Relaxed structures: SnSi3Ge4

In SnSi3Ge4, every Sn atom was replaced by Zr or Pb. Each began in the structure of SnSi3Ge4, and the atoms and the lattice relaxed within its symmetry.

SnSi3Ge4 (P3m1), relaxed in PBEsol (GPAW):
{"group": "P3m1", "cell": {"a": 4.011, "c": 13.232}, "sites": [["Ge", "1b", "1/3", "2/3", 0.4166], ["Ge", "1b", "1/3", "2/3", 0.6008], ["Ge", "1c", "2/3", "1/3", 0.6631], ["Ge", "1c", "2/3", "1/3", 0.8506], ["Si", "1a", 0, 0, 0.1391], ["Si", "1b", "1/3", "2/3", 0.0859], ["Si", "1b", "1/3", "2/3", 0.9083], ["Sn", "1a", 0, 0, 0.3357]]}

SnSi3Ge4 (P3m1), relaxed in SCAN (GPAW):
{"group": "P3m1", "cell": {"a": 4.006, "c": 13.212}, "sites": [["Ge", "1b", "1/3", "2/3", 0.4166], ["Ge", "1b", "1/3", "2/3", 0.6005], ["Ge", "1c", "2/3", "1/3", 0.6625], ["Ge", "1c", "2/3", "1/3", 0.8498], ["Si", "1a", 0, 0, 0.1399], ["Si", "1b", "1/3", "2/3", 0.0857], ["Si", "1b", "1/3", "2/3", 0.9081], ["Sn", "1a", 0, 0, 0.3369]]}

ZrSi3Ge4 (P3m1), unstable to distortion according to a learned potential, relaxed in PBE (VASP):
{"group": "P3m1", "cell": {"a": 3.994, "c": 13.741}, "sites": [["Ge", "1b", "1/3", "2/3", 0.4249], ["Ge", "1b", "1/3", "2/3", 0.6049], ["Ge", "1c", "2/3", "1/3", 0.6669], ["Ge", "1c", "2/3", "1/3", 0.85], ["Si", "1a", 0, 0, 0.134], ["Si", "1b", "1/3", "2/3", 0.0797], ["Si", "1b", "1/3", "2/3", 0.9071], ["Zr", "1a", 0, 0, 0.3324]]}

ZrSi3Ge4 (P3m1), unstable to distortion according to a learned potential, relaxed in PBEsol (GPAW):
{"group": "P3m1", "cell": {"a": 3.95, "c": 13.623}, "sites": [["Ge", "1b", "1/3", "2/3", 0.4254], ["Ge", "1b", "1/3", "2/3", 0.6049], ["Ge", "1c", "2/3", "1/3", 0.667], ["Ge", "1c", "2/3", "1/3", 0.8492], ["Si", "1a", 0, 0, 0.1343], ["Si", "1b", "1/3", "2/3", 0.0799], ["Si", "1b", "1/3", "2/3", 0.9069], ["Zr", "1a", 0, 0, 0.3323]]}

ZrSi3Ge4 (P3m1), unstable to distortion according to a learned potential, relaxed in SCAN (GPAW):
{"group": "P3m1", "cell": {"a": 3.959, "c": 13.595}, "sites": [["Ge", "1b", "1/3", "2/3", 0.4259], ["Ge", "1b", "1/3", "2/3", 0.6052], ["Ge", "1c", "2/3", "1/3", 0.6666], ["Ge", "1c", "2/3", "1/3", 0.8489], ["Si", "1a", 0, 0, 0.1339], ["Si", "1b", "1/3", "2/3", 0.0793], ["Si", "1b", "1/3", "2/3", 0.9062], ["Zr", "1a", 0, 0, 0.3339]]}

PbSi3Ge4 (P3m1), relaxed in PBE (VASP):
{"group": "P3m1", "cell": {"a": 4.069, "c": 13.605}, "sites": [["Ge", "1b", "1/3", "2/3", 0.4233], ["Ge", "1b", "1/3", "2/3", 0.6046], ["Ge", "1c", "2/3", "1/3", 0.6662], ["Ge", "1c", "2/3", "1/3", 0.8517], ["Pb", "1a", 0, 0, 0.3322], ["Si", "1a", 0, 0, 0.1326], ["Si", "1b", "1/3", "2/3", 0.0816], ["Si", "1b", "1/3", "2/3", 0.9079]]}

PbSi3Ge4 (P3m1), relaxed in PBEsol (GPAW):
{"group": "P3m1", "cell": {"a": 4.026, "c": 13.411}, "sites": [["Ge", "1b", "1/3", "2/3", 0.4225], ["Ge", "1b", "1/3", "2/3", 0.6042], ["Ge", "1c", "2/3", "1/3", 0.6656], ["Ge", "1c", "2/3", "1/3", 0.8511], ["Pb", "1a", 0, 0, 0.3327], ["Si", "1a", 0, 0, 0.1337], ["Si", "1b", "1/3", "2/3", 0.0827], ["Si", "1b", "1/3", "2/3", 0.9074]]}

PbSi3Ge4 (P3m1), relaxed in SCAN (GPAW):
{"group": "P3m1", "cell": {"a": 4.018, "c": 13.371}, "sites": [["Ge", "1b", "1/3", "2/3", 0.4216], ["Ge", "1b", "1/3", "2/3", 0.6035], ["Ge", "1c", "2/3", "1/3", 0.6647], ["Ge", "1c", "2/3", "1/3", 0.8504], ["Pb", "1a", 0, 0, 0.3344], ["Si", "1a", 0, 0, 0.1351], ["Si", "1b", "1/3", "2/3", 0.083], ["Si", "1b", "1/3", "2/3", 0.9073]]}
